Relaxed structures: LiNbO3

One point defect at a time was put into LiNbO3: Li vacancy; Nb vacancy; H interstitial. The perfect cell has 40 atoms. Its lattice was held, and the atoms relaxed.

A neutral H interstitial in LiNbO3 (R3c), 40-atom cell, relaxed in PBE (Quantum ESPRESSO):
41
Lattice="0 -5.9922 -4.6714 -5.1894 2.9961 -4.6714 5.1894 2.9961 -4.6714" pbc="T T T"
Nb 0.018 0.002 -13.941
Li -0.142 -0.049 -10.745
O 1.887 0.053 -10.365
O -0.936 1.723 -10.26
O -1.026 -1.685 -10.212
Li -2.472 -1.441 -8.744
Li 2.641 -1.551 -8.57
Li 0.055 2.96 -8.521
O 3.587 0.173 -7.982
O 0.997 4.686 -7.968
O -1.54 -3.156 -7.89
O 3.663 -3.188 -7.883
O 0.687 -1.531 -7.912
O -1.613 0.215 -7.93
O 1.055 1.319 -7.883
O -1.912 2.957 -7.912
O -4.345 -1.576 -7.829
H -3.826 -2.027 -7.092
Nb -2.561 -4.481 -6.971
Nb 0.019 -0.022 -7.017
Nb -2.6 4.464 -6.987
Nb 5.155 0.141 -6.865
Li 0.01 -2.996 -6.253
Li -2.576 1.479 -6.27
Li 2.518 1.551 -6.28
O 1.99 -3.022 -5.587
O -0.905 -1.262 -5.568
O -3.604 -0.185 -5.583
O 1.6 -0.145 -5.559
O -0.632 1.465 -5.582
O 4.518 1.499 -5.607
O -3.552 3.212 -5.608
O 1.651 3.246 -5.571
O -1.01 -4.662 -5.534
Nb 2.589 -1.471 -4.659
Nb 0.003 2.967 -4.653
Nb -2.545 -1.492 -4.631
Li 0.009 -0.002 -3.969
O -1.946 -0.032 -3.25
O 0.968 1.71 -3.26
O 1.038 -1.68 -3.238
